Relaxed structures: Ga4AlPSb4

In Ga4AlPSb4, one Ga atom in 12 (site 3 of 4) was replaced by Si, Zn or Cd. All runs used one cell of 30 atoms, in which the atoms and the lattice relaxed.

Ga4AlPSb4 (started in R3m), relaxed in N12 (VASP):
{"group": "Cm", "cell": {"a": 7.326, "b": 4.23, "c": 17.428, "beta": 98.06}, "sites": [["Al", "2a", 0.395, 0, 0.1853], ["Ga", "2a", 0.0046, 0, 0.0136], ["Ga", "2a", 0.1025, 0.5, 0.8073], ["Ga", "2a", 0.2001, 0, 0.6], ["Ga", "2a", 0.2975, 0.5, 0.3926], ["P", "2a", 0.3501, 0, 0.0501], ["Sb", "2a", 0.0514, 0.5, 0.6541], ["Sb", "2a", 0.1489, 0, 0.4469], ["Sb", "2a", 0.2466, 0.5, 0.2399], ["Sb", "2a", 0.4534, 0.5, 0.8602]]}

Ga4AlPSb4 (R3m), relaxed in HSE06 (our DFT code):
{"group": "R3m", "cell": {"a": 4.258, "c": 52.062}, "sites": [["Al", "3a", 0, 0, 0.6043], ["Ga", "3a", 0, 0, 0.202], ["Ga", "3a", 0, 0, 0.398], ["Ga", "3a", 0, 0, 0.8], ["Ga", "3a", 0, 0, 0.9959], ["P", "3a", 0, 0, 0.6498], ["Sb", "3a", 0, 0, 0.0471], ["Sb", "3a", 0, 0, 0.2529], ["Sb", "3a", 0, 0, 0.4489], ["Sb", "3a", 0, 0, 0.8509]]}

Si substituting for Ga (site 3 of 4) in Ga4AlPSb4 (R3m), 1 in 12, relaxed in r2SCAN (our DFT code):
30
Lattice="0.0025 7.3933 -0.0001 6.4065 3.6988 -0.0003 -2.1349 -1.2326 -17.3041" pbc="T T T"
Sb 0.002 2.481 -14.883
Sb 4.258 2.459 -14.887
Sb 2.152 6.155 -14.883
Ga 2.118 1.223 -13.988
Ga 4.293 4.919 -13.989
Ga 0.002 4.954 -13.989
Sb 2.112 1.219 -11.302
Sb 4.297 4.915 -11.302
Sb 0.001 4.958 -11.302
Si 0.002 0.001 -10.371
Ga 2.137 3.698 -10.337
Ga 4.274 7.395 -10.337
Sb -0.002 -0.001 -7.753
Sb 2.136 3.698 -7.712
Sb 4.273 7.394 -7.712
Ga 0.002 2.473 -6.797
Ga 4.261 2.46 -6.796
Ga 2.145 6.158 -6.797
Sb 0.001 2.453 -4.16
Sb 4.277 2.469 -4.159
Sb 2.128 6.168 -4.16
Al 2.141 1.236 -3.203
Al 0.001 4.922 -3.213
Al 4.266 4.933 -3.213
P 0.002 4.924 -0.856
P 4.268 4.933 -0.856
P 2.14 1.235 -0.844
Ga -0.003 -0.002 -0.281
Ga 2.138 3.703 -0.276
Ga 4.278 7.393 -0.276

Si substituting for Ga (site 3 of 4) in Ga4AlPSb4 (R3m), 1 in 12, relaxed in PBEsol (our DFT code) (doubtful: it relaxed to a cell whose proportions differ from the given one's by over 8%):
30
Lattice="0.0028 7.3636 -0.0004 6.3812 3.6842 -0.0009 -2.1252 -1.227 -17.2494" pbc="T T T"
Sb 4.241 2.449 -14.847
Sb 0.003 2.473 -14.842
Sb 2.146 6.13 -14.842
Ga 2.109 1.218 -13.945
Ga 0.004 4.936 -13.946
Ga 4.279 4.899 -13.946
Sb 2.105 1.215 -11.272
Sb 0.001 4.938 -11.272
Sb 4.28 4.896 -11.273
Si 0.002 0.001 -10.339
Ga 2.129 3.684 -10.306
Ga 4.258 7.366 -10.306
Sb -0.002 -0.001 -7.73
Sb 2.128 3.683 -7.688
Sb 4.256 7.365 -7.689
Ga 0.002 2.462 -6.776
Ga 4.246 2.451 -6.775
Ga 2.136 6.135 -6.776
Sb 0.002 2.442 -4.147
Sb 4.261 2.46 -4.146
Sb 2.118 6.144 -4.147
Al 2.134 1.232 -3.187
Al 0.002 4.901 -3.198
Al 4.248 4.915 -3.198
P 2.131 1.231 -0.829
P 0.002 4.904 -0.843
P 4.251 4.913 -0.843
Ga -0.003 -0.002 -0.283
Ga 2.13 3.689 -0.278
Ga 4.262 7.364 -0.278

Si substituting for Ga (site 3 of 4) in Ga4AlPSb4 (R3m), 1 in 12, relaxed in N12 (VASP):
30
Lattice="0.0018 7.3445 -0.0002 6.3632 3.6738 -0.0004 -2.1203 -1.2242 -17.2227" pbc="T T T"
Sb 4.227 2.44 -14.835
Sb 0.002 2.467 -14.829
Sb 2.139 6.113 -14.83
Ga 2.1 1.212 -13.927
Ga 0.001 4.925 -13.928
Ga 4.268 4.883 -13.928
Sb 2.084 1.203 -11.248
Sb 0 4.94 -11.248
Sb 4.28 4.874 -11.249
Si 0.001 0.001 -10.317
Ga 2.122 3.673 -10.281
Ga 4.244 7.345 -10.282
Sb -0.001 -0.001 -7.725
Sb 2.121 3.673 -7.665
Sb 4.243 7.345 -7.666
Ga 4.236 2.445 -6.751
Ga 0.001 2.454 -6.752
Ga 2.128 6.118 -6.752
Sb 0.002 2.435 -4.123
Sb 4.252 2.455 -4.122
Sb 2.111 6.128 -4.123
Al 2.128 1.229 -3.179
Al 0.002 4.888 -3.186
Al 4.236 4.902 -3.186
P 0.002 4.892 -0.859
P 4.239 4.9 -0.86
P 2.126 1.227 -0.849
Ga -0.003 -0.002 -0.305
Ga 2.123 3.678 -0.296
Ga 4.249 7.344 -0.296

Si substituting for Ga (site 3 of 4) in Ga4AlPSb4 (R3m), 1 in 12, relaxed in HSE06 (our DFT code):
30
Lattice="0.0023 7.3985 -0.0001 6.4107 3.7012 -0.0002 -2.1366 -1.2335 -17.3062" pbc="T T T"
Sb 0.002 2.483 -14.886
Sb 4.26 2.46 -14.89
Sb 2.153 6.158 -14.886
Ga 2.118 1.223 -13.99
Ga 4.297 4.921 -13.99
Ga 0.002 4.958 -13.99
Sb 2.109 1.217 -11.3
Sb 4.304 4.915 -11.3
Sb 0 4.967 -11.3
Si 0.001 0.001 -10.373
Ga 2.138 3.701 -10.337
Ga 4.276 7.4 -10.337
Sb -0.002 -0.001 -7.76
Sb 2.137 3.7 -7.71
Sb 4.275 7.399 -7.71
Ga 0.001 2.474 -6.796
Ga 4.265 2.462 -6.795
Ga 2.145 6.163 -6.796
Sb 0.001 2.454 -4.157
Sb 4.281 2.472 -4.156
Sb 2.128 6.173 -4.157
Al 2.142 1.237 -3.203
Al 0.001 4.925 -3.213
Al 4.268 4.937 -3.213
P 0.002 4.928 -0.857
P 4.271 4.936 -0.857
P 2.141 1.236 -0.845
Ga -0.004 -0.002 -0.288
Ga 2.139 3.705 -0.283
Ga 4.281 7.398 -0.283

Zn substituting for Ga (site 3 of 4) in Ga4AlPSb4 (R3m), 1 in 12, relaxed in r2SCAN (our DFT code):
30
Lattice="-0.0007 7.3404 0 6.356 3.6696 0.0001 -2.1187 -1.2232 -17.4134" pbc="T T T"
Sb 0 2.437 -14.957
Sb 4.246 2.451 -14.955
Sb 2.11 6.122 -14.957
Ga 2.13 1.23 -14.009
Ga 0 4.879 -14.009
Ga 4.225 4.9 -14.009
Sb 2.089 1.206 -11.38
Sb 0 4.928 -11.38
Sb 4.267 4.876 -11.38
Ga 2.118 3.67 -10.473
Ga 4.237 7.34 -10.473
Zn 0 0 -10.42
Sb 0 0 -7.83
Sb 2.118 3.67 -7.816
Sb 4.237 7.34 -7.816
Ga -0.001 2.429 -6.855
Ga 4.252 2.455 -6.855
Ga 2.103 6.125 -6.855
Sb 4.234 2.444 -4.214
Sb -0.001 2.453 -4.214
Sb 2.123 6.113 -4.214
Al 2.115 1.221 -3.245
Al -0.001 4.897 -3.241
Al 4.24 4.891 -3.241
P 2.117 1.222 -0.878
P 0 4.895 -0.873
P 4.238 4.893 -0.873
Ga 0.002 0.001 -0.196
Ga 2.118 3.668 -0.199
Ga 4.235 7.341 -0.199

Zn substituting for Ga (site 3 of 4) in Ga4AlPSb4 (R3m), 1 in 12, relaxed in PBEsol (our DFT code) (doubtful: it relaxed to a cell whose proportions differ from the given one's by over 8%):
30
Lattice="-0.001 7.3118 0 6.3307 3.655 0 -2.1102 -1.2183 -17.3578" pbc="T T T"
Sb 0 2.427 -14.914
Sb 4.229 2.442 -14.911
Sb 2.101 6.098 -14.914
Ga 2.122 1.225 -13.964
Ga -0.001 4.86 -13.964
Ga 4.207 4.882 -13.964
Sb 2.074 1.198 -11.343
Sb 0 4.917 -11.343
Sb 4.257 4.854 -11.343
Zn 0 0 -10.386
Ga 2.11 3.655 -10.443
Ga 4.22 7.312 -10.443
Sb 0 0 -7.812
Sb 2.11 3.655 -7.796
Sb 4.219 7.311 -7.796
Ga -0.001 2.42 -6.834
Ga 4.235 2.445 -6.834
Ga 2.094 6.101 -6.834
Sb -0.001 2.444 -4.202
Sb 4.216 2.434 -4.202
Sb 2.115 6.089 -4.202
Al 2.106 1.216 -3.227
Al -0.001 4.879 -3.223
Al 4.224 4.872 -3.223
P 2.109 1.218 -0.864
P 0 4.876 -0.859
P 4.222 4.873 -0.859
Ga 0.002 0.001 -0.202
Ga 2.11 3.654 -0.205
Ga 4.219 7.312 -0.205

Zn substituting for Ga (site 3 of 4) in Ga4AlPSb4 (R3m), 1 in 12, relaxed in N12 (VASP):
30
Lattice="-0.0007 7.2951 0.0001 6.3166 3.6469 0.0001 -2.1057 -1.2157 -17.3404" pbc="T T T"
Sb -0.001 2.421 -14.915
Sb 4.22 2.436 -14.912
Sb 2.096 6.084 -14.915
Ga 2.117 1.222 -13.963
Ga -0.001 4.848 -13.963
Ga 4.197 4.871 -13.963
Sb 2.074 1.198 -11.34
Sb 4.243 4.845 -11.34
Sb 0 4.9 -11.34
Zn 0 0 -10.361
Ga 2.106 3.647 -10.42
Ga 4.21 7.295 -10.42
Sb 0.001 0 -7.781
Sb 2.106 3.647 -7.772
Sb 4.21 7.295 -7.772
Ga -0.001 2.416 -6.805
Ga 4.226 2.44 -6.804
Ga 2.091 6.086 -6.805
Sb -0.001 2.438 -4.177
Sb 4.207 2.429 -4.176
Sb 2.11 6.075 -4.177
Al 2.102 1.213 -3.222
Al 0 4.867 -3.217
Al 4.214 4.861 -3.217
P 2.104 1.215 -0.886
P -0.001 4.865 -0.88
P 4.212 4.862 -0.88
Ga 0.001 0.001 -0.219
Ga 2.105 3.645 -0.223
Ga 4.209 7.295 -0.223

Zn substituting for Ga (site 3 of 4) in Ga4AlPSb4 (R3m), 1 in 12, relaxed in HSE06 (our DFT code):
30
Lattice="-0.0007 7.3429 0 6.3581 3.6709 0 -2.1193 -1.2236 -17.4474" pbc="T T T"
Sb 0 2.438 -14.994
Sb 4.248 2.452 -14.992
Sb 2.11 6.124 -14.994
Ga 2.132 1.231 -14.042
Ga 0 4.88 -14.042
Ga 4.226 4.903 -14.042
Sb 2.095 1.209 -11.412
Sb 0 4.924 -11.412
Sb 4.263 4.881 -11.412
Ga 2.119 3.671 -10.487
Ga 4.238 7.343 -10.487
Zn 0 0 -10.428
Sb 0 0 -7.829
Sb 2.119 3.671 -7.828
Sb 4.238 7.343 -7.828
Ga -0.001 2.432 -6.859
Ga 4.253 2.455 -6.859
Ga 2.105 6.126 -6.859
Sb 4.234 2.445 -4.215
Sb -0.001 2.454 -4.215
Sb 2.124 6.115 -4.215
Al 2.116 1.221 -3.252
Al -0.001 4.899 -3.248
Al 4.242 4.893 -3.248
P 2.118 1.223 -0.886
P 0 4.897 -0.88
P 4.24 4.894 -0.88
Ga 0.002 0.001 -0.201
Ga 2.119 3.669 -0.204
Ga 4.236 7.344 -0.204

Cd substituting for Ga (site 3 of 4) in Ga4AlPSb4 (R3m), 1 in 12, relaxed in r2SCAN (our DFT code):
30
Lattice="-0.0008 7.3725 0 6.3836 3.6856 -0.0001 -2.1278 -1.2285 -17.5168" pbc="T T T"
Sb 0 2.437 -15.076
Sb 4.274 2.468 -15.07
Sb 2.11 6.154 -15.076
Ga 2.153 1.243 -14.14
Ga 0 4.885 -14.14
Ga 4.23 4.931 -14.14
Sb 2.193 1.266 -11.51
Sb 0 4.839 -11.509
Sb 4.19 4.953 -11.509
Cd -0.001 0 -10.45
Ga 2.128 3.685 -10.516
Ga 4.255 7.373 -10.516
Sb 2.128 3.685 -7.846
Sb 4.255 7.373 -7.846
Sb 0.001 0.001 -7.723
Ga -0.002 2.465 -6.858
Ga 4.251 2.454 -6.857
Ga 2.133 6.139 -6.858
Sb -0.003 2.476 -4.212
Sb 4.244 2.45 -4.212
Sb 2.142 6.132 -4.212
Al 2.119 1.223 -3.264
Al -0.001 4.925 -3.249
Al 4.264 4.909 -3.249
P 2.123 1.226 -0.898
P 0 4.921 -0.879
P 4.26 4.912 -0.879
Ga 0.007 0.004 -0.21
Ga 2.128 3.678 -0.219
Ga 4.248 7.376 -0.219

Cd substituting for Ga (site 3 of 4) in Ga4AlPSb4 (R3m), 1 in 12, relaxed in PBEsol (our DFT code) (doubtful: it relaxed to a cell whose proportions differ from the given one's by over 8%):
30
Lattice="-0.001 7.3415 0 6.3564 3.6699 -0.0001 -2.1187 -1.2233 -17.4599" pbc="T T T"
Sb 0 2.426 -15.031
Sb 4.256 2.457 -15.024
Sb 2.1 6.128 -15.031
Ga 2.143 1.237 -14.094
Ga 0 4.864 -14.093
Ga 4.211 4.91 -14.093
Sb 2.176 1.256 -11.472
Sb 0 4.827 -11.471
Sb 4.18 4.928 -11.471
Ga 2.119 3.669 -10.482
Ga 4.236 7.342 -10.482
Cd -0.001 0 -10.417
Sb 2.119 3.669 -7.825
Sb 4.236 7.342 -7.825
Sb 0.001 0.001 -7.709
Ga 4.233 2.444 -6.835
Ga -0.002 2.455 -6.836
Ga 2.124 6.112 -6.836
Sb 4.226 2.44 -4.2
Sb -0.003 2.466 -4.2
Sb 2.133 6.106 -4.201
Al 2.108 1.217 -3.247
Al -0.001 4.906 -3.23
Al 4.247 4.888 -3.23
P 2.114 1.221 -0.885
P -0.001 4.9 -0.864
P 4.242 4.891 -0.864
Ga 0.007 0.004 -0.214
Ga 2.118 3.662 -0.224
Ga 4.23 7.345 -0.224

Cd substituting for Ga (site 3 of 4) in Ga4AlPSb4 (R3m), 1 in 12, relaxed in N12 (VASP):
30
Lattice="-0.0007 7.3261 0 6.3436 3.6625 0 -2.1146 -1.2209 -17.444" pbc="T T T"
Sb 0.001 2.422 -15.034
Sb 4.248 2.452 -15.023
Sb 2.097 6.116 -15.034
Ga 2.139 1.235 -14.088
Ga 0.002 4.854 -14.088
Ga 4.204 4.901 -14.088
Sb 2.175 1.256 -11.464
Sb 0.001 4.811 -11.464
Sb 4.166 4.921 -11.464
Ga 2.115 3.662 -10.461
Ga 4.228 7.327 -10.461
Cd -0.002 -0.001 -10.389
Sb 2.114 3.661 -7.802
Sb 4.227 7.326 -7.802
Sb 0 0 -7.677
Ga 4.223 2.438 -6.812
Ga -0.003 2.45 -6.813
Ga 2.12 6.099 -6.813
Sb 4.215 2.433 -4.177
Sb -0.001 2.46 -4.178
Sb 2.129 6.095 -4.178
Al 2.104 1.215 -3.236
Al 0 4.895 -3.229
Al 4.239 4.878 -3.229
P 2.11 1.218 -0.902
P 0 4.89 -0.889
P 4.234 4.881 -0.889
Ga 0.006 0.004 -0.231
Ga 2.115 3.657 -0.247
Ga 4.224 7.329 -0.247

Cd substituting for Ga (site 3 of 4) in Ga4AlPSb4 (R3m), 1 in 12, relaxed in HSE06 (our DFT code):
30
Lattice="-0.0008 7.3725 -0.0001 6.3836 3.6856 -0.0001 -2.1276 -1.2284 -17.54" pbc="T T T"
Sb 0 2.438 -15.101
Sb 4.274 2.468 -15.095
Sb 2.11 6.154 -15.101
Ga 2.153 1.243 -14.161
Ga 0 4.885 -14.161
Ga 4.23 4.93 -14.161
Sb 2.193 1.266 -11.53
Sb 0.001 4.84 -11.529
Sb 4.191 4.953 -11.529
Cd -0.001 0 -10.456
Ga 2.128 3.685 -10.522
Ga 4.255 7.373 -10.522
Sb 2.128 3.685 -7.853
Sb 4.255 7.373 -7.853
Sb 0.001 0.001 -7.729
Ga -0.002 2.465 -6.861
Ga 4.251 2.455 -6.861
Ga 2.133 6.139 -6.861
Sb -0.002 2.476 -4.213
Sb 4.244 2.45 -4.212
Sb 2.142 6.133 -4.213
Al 2.119 1.223 -3.27
Al -0.001 4.925 -3.256
Al 4.264 4.909 -3.256
P 2.123 1.226 -0.903
P -0.001 4.92 -0.885
P 4.26 4.912 -0.885
Ga 0.007 0.004 -0.213
Ga 2.128 3.678 -0.222
Ga 4.248 7.376 -0.222
